Relaxed structures: CdSnO2

A uniaxial stress strained CdSnO2 along [010]. Positive strain is tensile. Indices refer to the conventional cell of the ordered crystal (Pmn21). The atoms and the rest of the lattice relaxed, so that the only stress is the imposed one.

CdSnO2 (Pmn21), unstable to distortion according to a learned potential, relaxed in r2SCAN+rVV10 (VASP):
{"group": "Pmn2_1", "cell": {"a": 3.265, "b": 11.292, "c": 3.352}, "sites": [["Cd", "2a", 0, 0.604, 0.4204], ["O", "2a", 0, 0.3961, 0.4177], ["O", "2a", 0, 0.9371, 0.8976], ["Sn", "2a", 0, 0.1249, 0.7644]]}

CdSnO2 (Pmn21), unstable to distortion according to a learned potential, relaxed in rev-vdW-DF2 (VASP):
{"group": "Pmn2_1", "cell": {"a": 3.294, "b": 11.372, "c": 3.368}, "sites": [["Cd", "2a", 0, 0.6038, 0.419], ["O", "2a", 0, 0.3961, 0.4165], ["O", "2a", 0, 0.9351, 0.889], ["Sn", "2a", 0, 0.1245, 0.7756]]}

CdSnO2 (Pmn21), -0.75% uniaxial strain along [010], relaxed in r2SCAN+rVV10 (VASP):
{"group": "Pmn2_1", "cell": {"a": 3.266, "b": 11.209, "c": 3.359}, "sites": [["Cd", "2a", 0, 0.6046, 0.4219], ["O", "2a", 0, 0.3956, 0.4189], ["O", "2a", 0, 0.9366, 0.8969], ["Sn", "2a", 0, 0.1256, 0.7622]]}

CdSnO2 (Pmn21), -0.75% uniaxial strain along [010], relaxed in rev-vdW-DF2 (VASP):
{"group": "Pmn2_1", "cell": {"a": 3.296, "b": 11.284, "c": 3.374}, "sites": [["Cd", "2a", 0, 0.6043, 0.421], ["O", "2a", 0, 0.3955, 0.4181], ["O", "2a", 0, 0.9346, 0.888], ["Sn", "2a", 0, 0.1253, 0.7728]]}

CdSnO2 (Pmn21), +0.75% uniaxial strain along [010], relaxed in r2SCAN+rVV10 (VASP):
{"group": "Pmn2_1", "cell": {"a": 3.263, "b": 11.378, "c": 3.347}, "sites": [["Cd", "2a", 0, 0.6035, 0.4195], ["O", "2a", 0, 0.3967, 0.4171], ["O", "2a", 0, 0.9376, 0.8978], ["Sn", "2a", 0, 0.1241, 0.7656]]}

CdSnO2 (Pmn21), +0.75% uniaxial strain along [010], relaxed in rev-vdW-DF2 (VASP):
{"group": "Pmn2_1", "cell": {"a": 3.293, "b": 11.455, "c": 3.364}, "sites": [["Cd", "2a", 0, 0.6033, 0.42], ["O", "2a", 0, 0.3967, 0.4177], ["O", "2a", 0, 0.9356, 0.8873], ["Sn", "2a", 0, 0.1237, 0.775]]}

CdSnO2 (Pmn21), +1.5% uniaxial strain along [010], relaxed in r2SCAN+rVV10 (VASP):
{"group": "Pmn2_1", "cell": {"a": 3.262, "b": 11.463, "c": 3.341}, "sites": [["Cd", "2a", 0, 0.6029, 0.4175], ["O", "2a", 0, 0.3973, 0.4154], ["O", "2a", 0, 0.9381, 0.8989], ["Sn", "2a", 0, 0.1233, 0.7681]]}

CdSnO2 (Pmn21), +1.5% uniaxial strain along [010], relaxed in rev-vdW-DF2 (VASP):
{"group": "Pmn2_1", "cell": {"a": 3.292, "b": 11.54, "c": 3.358}, "sites": [["Cd", "2a", 0, 0.6028, 0.415], ["O", "2a", 0, 0.3973, 0.4132], ["O", "2a", 0, 0.9361, 0.891], ["Sn", "2a", 0, 0.1229, 0.7808]]}

CdSnO2 (Pmn21), +1.5% uniaxial strain along [010], other dimensions held, relaxed in r2SCAN+rVV10 (VASP):
{"group": "Pmn2_1", "cell": {"a": 3.264, "b": 11.463, "c": 3.353}, "sites": [["Cd", "2a", 0, 0.6028, 0.418], ["O", "2a", 0, 0.3974, 0.4159], ["O", "2a", 0, 0.9382, 0.8998], ["Sn", "2a", 0, 0.1232, 0.7663]]}

CdSnO2 (Pmn21), +1.5% uniaxial strain along [010], other dimensions held, relaxed in rev-vdW-DF2 (VASP):
{"group": "Pmn2_1", "cell": {"a": 3.294, "b": 11.54, "c": 3.369}, "sites": [["Cd", "2a", 0, 0.6026, 0.4138], ["O", "2a", 0, 0.3973, 0.4119], ["O", "2a", 0, 0.9362, 0.8934], ["Sn", "2a", 0, 0.1228, 0.7808]]}
